Relaxed structures: NbPd14Zn

In NbPd14Zn, one Pd atom in 28 (site 1 of 5) was replaced by Li, Co or In. All runs used one cell of 32 atoms, in which the atoms and the lattice relaxed.

NbPd14Zn (P4/mmm), relaxed in HSE06:
{"group": "P4/mmm", "cell": {"a": 5.583, "c": 7.684}, "sites": [["Nb", "1a", 0, 0, 0], ["Pd", "1b", 0, 0, 0.5], ["Pd", "1d", 0.5, 0.5, 0.5], ["Pd", "2e", 0, 0.5, 0.5], ["Pd", "2f", 0, 0.5, 0], ["Pd", "8r", 0.2477, 0.2477, 0.2418], ["Zn", "1c", 0.5, 0.5, 0]]}

NbPd14Zn (P4/mmm), relaxed in HISS:
{"group": "P4/mmm", "cell": {"a": 5.579, "c": 7.682}, "sites": [["Nb", "1a", 0, 0, 0], ["Pd", "1b", 0, 0, 0.5], ["Pd", "1d", 0.5, 0.5, 0.5], ["Pd", "2e", 0, 0.5, 0.5], ["Pd", "2f", 0, 0.5, 0], ["Pd", "8r", 0.2474, 0.2474, 0.2406], ["Zn", "1c", 0.5, 0.5, 0]]}

Li substituting for Pd (site 1 of 5) in NbPd14Zn (P4/mmm), 1 in 28, relaxed in r2SCAN:
{"group": "I4/mmm", "cell": {"a": 7.853, "c": 15.434}, "sites": [["Li", "2b", 0, 0, 0.5], ["Nb", "4e", 0, 0, 0.2512], ["Pd", "2a", 0, 0, 0], ["Pd", "4c", 0, 0.5, 0], ["Pd", "8f", 0.25, 0.25, 0.25], ["Pd", "8h", 0.2481, 0.2481, 0.5], ["Pd", "16n", 0, 0.249, 0.3724], ["Pd", "16n", 0, 0.2497, 0.1277], ["Zn", "4d", 0, 0.5, 0.25]]}

Li substituting for Pd (site 1 of 5) in NbPd14Zn (P4/mmm), 1 in 28, relaxed in PBEsol:
{"group": "I4/mmm", "cell": {"a": 7.775, "c": 15.383}, "sites": [["Li", "2b", 0, 0, 0.5], ["Nb", "4e", 0, 0, 0.2513], ["Pd", "2a", 0, 0, 0], ["Pd", "4c", 0, 0.5, 0], ["Pd", "8f", 0.25, 0.25, 0.25], ["Pd", "8h", 0.2483, 0.2483, 0.5], ["Pd", "16n", 0, 0.2494, 0.373], ["Pd", "16n", 0, 0.2499, 0.127], ["Zn", "4d", 0, 0.5, 0.25]]}

Co substituting for Pd (site 1 of 5) in NbPd14Zn (P4/mmm), 1 in 28, spin-polarized, relaxed in r2SCAN:
{"group": "I4/mmm", "cell": {"a": 7.836, "c": 15.487}, "sites": [["Co", "2b", 0, 0, 0.5], ["Nb", "4e", 0, 0, 0.2496], ["Pd", "2a", 0, 0, 0], ["Pd", "4c", 0, 0.5, 0], ["Pd", "8f", 0.25, 0.25, 0.25], ["Pd", "8h", 0.248, 0.248, 0.5], ["Pd", "16n", 0, 0.2467, 0.3734], ["Pd", "16n", 0, 0.2506, 0.128], ["Zn", "4d", 0, 0.5, 0.25]]}

Co substituting for Pd (site 1 of 5) in NbPd14Zn (P4/mmm), 1 in 28, spin-polarized, relaxed in PBEsol:
{"group": "I4/mmm", "cell": {"a": 7.762, "c": 15.399}, "sites": [["Co", "2b", 0, 0, 0.5], ["Nb", "4e", 0, 0, 0.2491], ["Pd", "2a", 0, 0, 0], ["Pd", "4c", 0, 0.5, 0], ["Pd", "8f", 0.25, 0.25, 0.25], ["Pd", "8h", 0.2467, 0.2467, 0.5], ["Pd", "16n", 0, 0.2464, 0.3739], ["Pd", "16n", 0, 0.2505, 0.1271], ["Zn", "4d", 0, 0.5, 0.25]]}

In substituting for Pd (site 1 of 5) in NbPd14Zn (P4/mmm), 1 in 28, relaxed in r2SCAN:
{"group": "I4/mmm", "cell": {"a": 7.871, "c": 15.548}, "sites": [["In", "2b", 0, 0, 0.5], ["Nb", "4e", 0, 0, 0.2497], ["Pd", "2a", 0, 0, 0], ["Pd", "4c", 0, 0.5, 0], ["Pd", "8f", 0.25, 0.25, 0.25], ["Pd", "8h", 0.2495, 0.2495, 0], ["Pd", "16n", 0, 0.2487, 0.1282], ["Pd", "16n", 0, 0.2516, 0.3711], ["Zn", "4d", 0, 0.5, 0.25]]}

In substituting for Pd (site 1 of 5) in NbPd14Zn (P4/mmm), 1 in 28, relaxed in PBEsol:
{"group": "I4/mmm", "cell": {"a": 7.797, "c": 15.486}, "sites": [["In", "2b", 0, 0, 0.5], ["Nb", "4e", 0, 0, 0.25], ["Pd", "2a", 0, 0, 0], ["Pd", "4c", 0, 0.5, 0], ["Pd", "8f", 0.25, 0.25, 0.25], ["Pd", "8h", 0.249, 0.249, 0], ["Pd", "16n", 0, 0.2488, 0.1276], ["Pd", "16n", 0, 0.2522, 0.3715], ["Zn", "4d", 0, 0.5, 0.25]]}

In substituting for Pd (site 1 of 5) in NbPd14Zn (P4/mmm), 1 in 28, relaxed in HSE06:
{"group": "I4/mmm", "cell": {"a": 7.897, "c": 15.476}, "sites": [["In", "2b", 0, 0, 0.5], ["Nb", "4e", 0, 0, 0.2491], ["Pd", "2a", 0, 0, 0], ["Pd", "4c", 0, 0.5, 0], ["Pd", "8f", 0.25, 0.25, 0.25], ["Pd", "8h", 0.25, 0.25, 0], ["Pd", "16n", 0, 0.2476, 0.129], ["Pd", "16n", 0, 0.2499, 0.3706], ["Zn", "4d", 0, 0.5, 0.25]]}

In substituting for Pd (site 1 of 5) in NbPd14Zn (P4/mmm), 1 in 28, relaxed in HISS:
{"group": "I4/mmm", "cell": {"a": 7.886, "c": 15.491}, "sites": [["In", "2b", 0, 0, 0.5], ["Nb", "4e", 0, 0, 0.2482], ["Pd", "2a", 0, 0, 0], ["Pd", "4c", 0, 0.5, 0], ["Pd", "8f", 0.25, 0.25, 0.25], ["Pd", "8h", 0.2494, 0.2494, 0.5], ["Pd", "16n", 0, 0.2473, 0.1294], ["Pd", "16n", 0, 0.249, 0.3703], ["Zn", "4d", 0, 0.5, 0.25]]}
